Relaxed structures: Fe3Sn

A uniaxial stress strained Fe3Sn along [1-100]. Positive strain is tensile. The atoms and the rest of the lattice relaxed, so that the only stress is the imposed one.

Fe3Sn (P63/mmc), spin-polarized, relaxed in AM05 (VASP):
{"group": "P6_3/mmc", "cell": {"a": 5.345, "c": 4.251}, "sites": [["Fe", "6h", 0.1521, 0.3043, 0.75], ["Sn", "2c", "1/3", "2/3", 0.25]]}

Fe3Sn (P63/mmc), spin-polarized, relaxed in OFR2 (VASP):
{"group": "P6_3/mmc", "cell": {"a": 5.39, "c": 4.267}, "sites": [["Fe", "6h", 0.1511, 0.3023, 0.75], ["Sn", "2c", "1/3", "2/3", 0.25]]}

Fe3Sn (P63/mmc), spin-polarized, relaxed in HSE12 (our DFT code):
{"group": "P6_3/mmc", "cell": {"a": 5.673, "c": 4.309}, "sites": [["Fe", "6h", 0.1491, 0.2981, 0.75], ["Sn", "2c", "1/3", "2/3", 0.25]]}

Fe3Sn (P63/mmc), -1% uniaxial strain along [1-100], spin-polarized, relaxed in r2SCAN (our DFT code):
{"group": "Cmcm", "cell": {"a": 5.503, "b": 9.401, "c": 4.359}, "sites": [["Fe", "4c", 0, 0.151, 0.25], ["Fe", "8g", 0.2256, 0.0763, 0.75], ["Sn", "4c", 0, 0.3346, 0.75]]}

Fe3Sn (P63/mmc), -1% uniaxial strain along [1-100], spin-polarized, relaxed in PBEsol (our DFT code):
{"group": "Cmcm", "cell": {"a": 5.373, "b": 9.177, "c": 4.262}, "sites": [["Fe", "4c", 0, 0.1525, 0.25], ["Fe", "8g", 0.2276, 0.0768, 0.75], ["Sn", "4c", 0, 0.3346, 0.75]]}

Fe3Sn (P63/mmc), -1% uniaxial strain along [1-100], spin-polarized, relaxed in HSE12 (our DFT code):
{"group": "Cmcm", "cell": {"a": 5.699, "b": 9.724, "c": 4.318}, "sites": [["Fe", "4c", 0, 0.1489, 0.25], ["Fe", "8g", 0.2233, 0.0755, 0.75], ["Sn", "4c", 0, 0.3343, 0.75]]}

Fe3Sn (P63/mmc), -1% uniaxial strain along [1-100], spin-polarized, relaxed in HSE06 (our DFT code):
{"group": "Cmcm", "cell": {"a": 5.63, "b": 9.621, "c": 4.359}, "sites": [["Fe", "4c", 0, 0.1468, 0.25], ["Fe", "8g", 0.2254, 0.076, 0.75], ["Sn", "4c", 0, 0.3336, 0.75]]}

Fe3Sn (P63/mmc), -0.5% uniaxial strain along [1-100], spin-polarized, relaxed in r2SCAN (our DFT code):
{"group": "Cmcm", "cell": {"a": 5.492, "b": 9.448, "c": 4.356}, "sites": [["Fe", "4c", 0, 0.1508, 0.25], ["Fe", "8g", 0.2258, 0.0758, 0.75], ["Sn", "4c", 0, 0.3339, 0.75]]}

Fe3Sn (P63/mmc), -0.5% uniaxial strain along [1-100], spin-polarized, relaxed in HSE12 (our DFT code):
{"group": "Cmcm", "cell": {"a": 5.687, "b": 9.773, "c": 4.314}, "sites": [["Fe", "4c", 0, 0.149, 0.25], ["Fe", "8g", 0.2234, 0.075, 0.75], ["Sn", "4c", 0, 0.3338, 0.75]]}

Fe3Sn (P63/mmc), -0.5% uniaxial strain along [1-100], spin-polarized, relaxed in HSE06 (our DFT code):
{"group": "Cmcm", "cell": {"a": 5.621, "b": 9.67, "c": 4.35}, "sites": [["Fe", "4c", 0, 0.1484, 0.25], ["Fe", "8g", 0.2244, 0.0753, 0.75], ["Sn", "4c", 0, 0.3336, 0.75]]}

Fe3Sn (P63/mmc), +0.5% uniaxial strain along [1-100], spin-polarized, relaxed in r2SCAN (our DFT code):
{"group": "Cmcm", "cell": {"a": 5.472, "b": 9.543, "c": 4.348}, "sites": [["Fe", "4c", 0, 0.1504, 0.75], ["Fe", "8g", 0.2262, 0.0749, 0.25], ["Sn", "4c", 0, 0.3327, 0.25]]}

Fe3Sn (P63/mmc), +0.5% uniaxial strain along [1-100], spin-polarized, relaxed in HSE12 (our DFT code):
{"group": "Cmcm", "cell": {"a": 5.662, "b": 9.871, "c": 4.307}, "sites": [["Fe", "4c", 0, 0.149, 0.75], ["Fe", "8g", 0.2238, 0.0741, 0.25], ["Sn", "4c", 0, 0.3329, 0.25]]}

Fe3Sn (P63/mmc), +0.5% uniaxial strain along [1-100], spin-polarized, relaxed in HSE06 (our DFT code):
{"group": "Cmcm", "cell": {"a": 5.603, "b": 9.767, "c": 4.338}, "sites": [["Fe", "4c", 0, 0.1494, 0.75], ["Fe", "8g", 0.2241, 0.0742, 0.25], ["Sn", "4c", 0, 0.3329, 0.25]]}

Fe3Sn (P63/mmc), +1% uniaxial strain along [1-100], spin-polarized, relaxed in r2SCAN (our DFT code):
{"group": "Cmcm", "cell": {"a": 5.464, "b": 9.59, "c": 4.343}, "sites": [["Fe", "4c", 0, 0.1501, 0.75], ["Fe", "8g", 0.2265, 0.0744, 0.25], ["Sn", "4c", 0, 0.3321, 0.25]]}

Fe3Sn (P63/mmc), +1% uniaxial strain along [1-100], spin-polarized, relaxed in AM05 (VASP):
{"group": "Cmcm", "cell": {"a": 5.328, "b": 9.351, "c": 4.24}, "sites": [["Fe", "4c", 0, 0.1515, 0.75], ["Fe", "8g", 0.2285, 0.0752, 0.25], ["Sn", "4c", 0, 0.3321, 0.25]]}

Fe3Sn (P63/mmc), +1% uniaxial strain along [1-100], spin-polarized, relaxed in r2SCAN+rVV10 (our DFT code):
{"group": "Cmcm", "cell": {"a": 5.437, "b": 9.543, "c": 4.327}, "sites": [["Fe", "4c", 0, 0.1508, 0.75], ["Fe", "8g", 0.2273, 0.0747, 0.25], ["Sn", "4c", 0, 0.3321, 0.25]]}

Fe3Sn (P63/mmc), +1% uniaxial strain along [1-100], spin-polarized, relaxed in OFR2 (VASP):
{"group": "Cmcm", "cell": {"a": 5.371, "b": 9.428, "c": 4.256}, "sites": [["Fe", "4c", 0, 0.1505, 0.75], ["Fe", "8g", 0.2271, 0.0748, 0.25], ["Sn", "4c", 0, 0.3321, 0.25]]}

Fe3Sn (P63/mmc), +1% uniaxial strain along [1-100], spin-polarized, relaxed in HSE12 (our DFT code):
{"group": "Cmcm", "cell": {"a": 5.652, "b": 9.921, "c": 4.304}, "sites": [["Fe", "4c", 0, 0.1489, 0.75], ["Fe", "8g", 0.2239, 0.0738, 0.25], ["Sn", "4c", 0, 0.3325, 0.25]]}

Fe3Sn (P63/mmc), +1% uniaxial strain along [1-100], spin-polarized, relaxed in HSE06 (our DFT code):
{"group": "Cmcm", "cell": {"a": 5.594, "b": 9.816, "c": 4.333}, "sites": [["Fe", "4c", 0, 0.1494, 0.75], ["Fe", "8g", 0.2241, 0.0737, 0.25], ["Sn", "4c", 0, 0.3324, 0.25]]}

Fe3Sn (P63/mmc), +1% uniaxial strain along [1-100], other dimensions held, spin-polarized, relaxed in r2SCAN (our DFT code):
{"group": "Cmcm", "cell": {"a": 5.482, "b": 9.59, "c": 4.352}, "sites": [["Fe", "4c", 0, 0.1499, 0.75], ["Fe", "8g", 0.2259, 0.0745, 0.25], ["Sn", "4c", 0, 0.3324, 0.25]]}

Fe3Sn (P63/mmc), +1% uniaxial strain along [1-100], other dimensions held, spin-polarized, relaxed in HSE12 (our DFT code):
{"group": "Cmcm", "cell": {"a": 5.671, "b": 9.921, "c": 4.312}, "sites": [["Fe", "4c", 0, 0.1488, 0.75], ["Fe", "8g", 0.2236, 0.0739, 0.25], ["Sn", "4c", 0, 0.3327, 0.25]]}

Fe3Sn (P63/mmc), +1% uniaxial strain along [1-100], other dimensions held, spin-polarized, relaxed in HSE06 (our DFT code):
{"group": "Cmcm", "cell": {"a": 5.611, "b": 9.816, "c": 4.344}, "sites": [["Fe", "4c", 0, 0.1491, 0.75], ["Fe", "8g", 0.2238, 0.0738, 0.25], ["Sn", "4c", 0, 0.3326, 0.25]]}
